Relaxed structures: YCuO2

Superlattices of YCuO2 and YAgO2 were built with (0001) interfaces. Each has n planes of Cu and then n of Ag, and n was varied. Each stands free: its atoms and lattice relaxed, so the two kinds of layer share one in-plane lattice. The two pure crystals are given unstrained, in the same structure.

YCuO2 (P63/mmc), relaxed in HSE06 (VASP):
{"group": "P6_3/mmc", "cell": {"a": 3.522, "c": 11.411}, "sites": [["Cu", "2c", "1/3", "2/3", 0.25], ["O", "4f", "1/3", "2/3", 0.0901], ["Y", "2a", 0, 0, 0]]}

YCuO2 (P63/mmc), relaxed in BEEF-vdW (VASP):
{"group": "P6_3/mmc", "cell": {"a": 3.561, "c": 11.561}, "sites": [["Cu", "2c", "1/3", "2/3", 0.25], ["O", "4f", "1/3", "2/3", 0.0897], ["Y", "2a", 0, 0, 0]]}

Y2CuAgO4 (P-6m2), 1 + 1 superlattice, relaxed in HSE06 (VASP):
{"group": "P-6m2", "cell": {"a": 3.513, "c": 11.906}, "sites": [["Ag", "1e", "2/3", "1/3", 0], ["Cu", "1d", "1/3", "2/3", 0.5], ["O", "2h", "1/3", "2/3", 0.3467], ["O", "2i", "2/3", "1/3", 0.173], ["Y", "2g", 0, 0, 0.26]]}

Y2CuAgO4 (P-6m2), 1 + 1 superlattice, relaxed in PBEsol (Quantum ESPRESSO):
{"group": "P-6m2", "cell": {"a": 3.499, "c": 11.771}, "sites": [["Ag", "1e", "2/3", "1/3", 0], ["Cu", "1d", "1/3", "2/3", 0.5], ["O", "2h", "1/3", "2/3", 0.3468], ["O", "2i", "2/3", "1/3", 0.1732], ["Y", "2g", 0, 0, 0.26]]}

Y2CuAgO4 (P-6m2), 1 + 1 superlattice, relaxed in r2SCAN (VASP):
{"group": "P-6m2", "cell": {"a": 3.516, "c": 11.891}, "sites": [["Ag", "1e", "2/3", "1/3", 0], ["Cu", "1d", "1/3", "2/3", 0.5], ["O", "2h", "1/3", "2/3", 0.3472], ["O", "2i", "2/3", "1/3", 0.173], ["Y", "2g", 0, 0, 0.2603]]}

Y2CuAgO4 (P-6m2), 1 + 1 superlattice, relaxed in BEEF-vdW (VASP):
{"group": "P-6m2", "cell": {"a": 3.551, "c": 12.084}, "sites": [["Ag", "1e", "2/3", "1/3", 0], ["Cu", "1d", "1/3", "2/3", 0.5], ["O", "2h", "1/3", "2/3", 0.3467], ["O", "2i", "2/3", "1/3", 0.1739], ["Y", "2g", 0, 0, 0.2604]]}

Y2CuAgO4 (P-3m1), 2 + 2 superlattice, relaxed in PBEsol (Quantum ESPRESSO):
{"group": "P-3m1", "cell": {"a": 3.499, "c": 23.54}, "sites": [["Ag", "2d", "1/3", "2/3", 0.13], ["Cu", "2d", "1/3", "2/3", 0.62], ["O", "2d", "1/3", "2/3", 0.0435], ["O", "2d", "1/3", "2/3", 0.2166], ["O", "2d", "1/3", "2/3", 0.5433], ["O", "2d", "1/3", "2/3", 0.6966], ["Y", "1a", 0, 0, 0], ["Y", "1b", 0, 0, 0.5], ["Y", "2c", 0, 0, 0.26]]}

Y2CuAgO4 (P-3m1), 2 + 2 superlattice, relaxed in r2SCAN (VASP):
{"group": "P-3m1", "cell": {"a": 3.516, "c": 23.778}, "sites": [["Ag", "2d", "1/3", "2/3", 0.1301], ["Cu", "2d", "1/3", "2/3", 0.6199], ["O", "2d", "1/3", "2/3", 0.0437], ["O", "2d", "1/3", "2/3", 0.2166], ["O", "2d", "1/3", "2/3", 0.5435], ["O", "2d", "1/3", "2/3", 0.6963], ["Y", "1a", 0, 0, 0], ["Y", "1b", 0, 0, 0.5], ["Y", "2c", 0, 0, 0.2602]]}

Y2CuAgO4 (P-3m1), 2 + 2 superlattice, relaxed in BEEF-vdW (VASP):
{"group": "P-3m1", "cell": {"a": 3.55, "c": 24.172}, "sites": [["Ag", "2d", "1/3", "2/3", 0.1302], ["Cu", "2d", "1/3", "2/3", 0.6198], ["O", "2d", "1/3", "2/3", 0.0433], ["O", "2d", "1/3", "2/3", 0.2171], ["O", "2d", "1/3", "2/3", 0.5431], ["O", "2d", "1/3", "2/3", 0.6964], ["Y", "1a", 0, 0, 0], ["Y", "1b", 0, 0, 0.5], ["Y", "2c", 0, 0, 0.2604]]}

YAgO2 (P63/mmc), relaxed in HSE06 (VASP):
{"group": "P6_3/mmc", "cell": {"a": 3.505, "c": 12.402}, "sites": [["Ag", "2c", "1/3", "2/3", 0.25], ["O", "4f", "1/3", "2/3", 0.0838], ["Y", "2a", 0, 0, 0]]}

YAgO2 (P63/mmc), relaxed in BEEF-vdW (VASP):
{"group": "P6_3/mmc", "cell": {"a": 3.54, "c": 12.61}, "sites": [["Ag", "2c", "1/3", "2/3", 0.25], ["O", "4f", "1/3", "2/3", 0.0833], ["Y", "2a", 0, 0, 0]]}
